Crystal record: YSc3Cu4 (Im-3m)

YSc3Cu4 was modelled from YCu (Pm-3m) by replacing 75% of the Y by Sc in an ordered pattern.

The DFT code relaxed the cell in PBE, with the DFT code's soft PAW datasets, plane waves to 420 eV, Gaussian smearing of 0.1 eV. A copy was also relaxed with the machine-learned potential PET-MAD-S 1.6.

Computing times, on virtual CPUs of a shared Intel Xeon (Granite Rapids) server
Method | k-points | One run
PBE | 7×7×7 | 35 s on 1 CPU
PET-MAD-S 1.6 | n/a | 1 s on 1 CPU
One run is the wall time to compute the 8-atom cell from scratch, at fixed geometry with those k-points, plus any analysis of its bands, orbitals and charges, which differs between methods.

The density of states is a broadened average over interpolated bands, and can be 20% or more from the value at the Fermi level itself.

Property | PBE | PET-MAD-S 1.6
Formation energy (eV/atom) | −0.253 | −0.255
Volume per atom (Å³) | 18.26 | 17.97
Bulk modulus (GPa) | 83 | 80
Density of states within 0.4 eV of E_F (states/eV per atom) | 0.81 | n/a
Shear modulus (GPa) | 38 | 40

It has no band gap in PBE, and the states at the Fermi level are mainly Sc d.

At 0 K, PBE finds no imaginary vibration at the zone centre. Its PBE energy of mixing from YCu and ScCu in the Pm-3m structure is +23 meV/atom.

data_YSc3Cu4
_symmetry_space_group_name_H-M 'Im-3m'
_symmetry_Int_Tables_number 229
_cell_length_a 6.636
_cell_length_b 6.636
_cell_length_c 6.636
_cell_angle_alpha 90
_cell_angle_beta 90
_cell_angle_gamma 90
loop_
_atom_site_label
_atom_site_fract_x
_atom_site_fract_y
_atom_site_fract_z
Cu1 0.25 0.25 0.25
Sc1 0 0 0.5
Y1 0 0 0